Gd2Au2GaBi (P-6m2)

Gd2Au2GaBi was modelled from Nd2Au2GaBi (P-6m2; itself made from SmAuPb by substitution) by replacing Nd by Gd.

How was it computed?
The DFT code relaxed the cell in PBEsol, with the DFT code's soft PAW datasets, plane waves to 420 eV, Gaussian smearing of 0.1 eV. That geometry also served for r2SCAN. A copy was also relaxed with the machine-learned potential PET-OMat-S.

Computing times, on virtual CPUs of a shared Intel Xeon (Granite Rapids) server
Method | k-points | One run
PBEsol | 10×10×5 | 87 s on 6 CPUs
r2SCAN | 10×10×5 | 4.1 min on 2 CPUs
PET-OMat-S | n/a | under 1 s on 1 CPU
One run is the wall time to compute the 6-atom cell from scratch, at fixed geometry with those k-points, plus any analysis of its bands, orbitals and charges, which differs between methods.

A machine-learned potential finds that this structure, once disturbed, distorts and gains at least 99 meV per atom. PBEsol: Without U the 4f levels lie too near the Fermi level. r2SCAN: Without U the 4f levels lie too near the Fermi level. Bulk Gd2Au2GaBi was computed with parallel spins. At its relaxed geometry under PBEsol, the lower of two antiparallel starts ends within 15 meV per magnetic atom, so the true order is left open.

Where are the atoms?
The crystal is hexagonal (P-6m2). Its primitive cell in POSCAR format:
Gd2Au2GaBi
1.0
4.6635 0 0
-2.3317 4.0387 0
0 0 7.265
Ga Gd Au Bi
1 2 2 1
Direct
0.6667 0.3333 0.5
0 0 0.2702
0 0 0.7298
0.6667 0.3333 0
0.3333 0.6667 0.5
0.3333 0.6667 0

What is known of its stability?
At 0 K, PET-OMat-S finds it unstable, with imaginary vibration at the zone centre (down to 72i cm⁻¹).

What does the calculation predict?
Property | Method and value
Formation energy (eV/atom) | PBEsol gives −0.685, PET-OMat-S gives −0.668
Spin moment per atom (μB) | PBEsol gives 2.42, r2SCAN gives 2.50
Volume per atom (Å³) | PBEsol gives 22.81, PET-OMat-S gives 24.32
Bulk modulus (GPa) | PET-OMat-S gives 62

It has no band gap in PBEsol, and the states at the Fermi level are mainly Gd d and Gd f.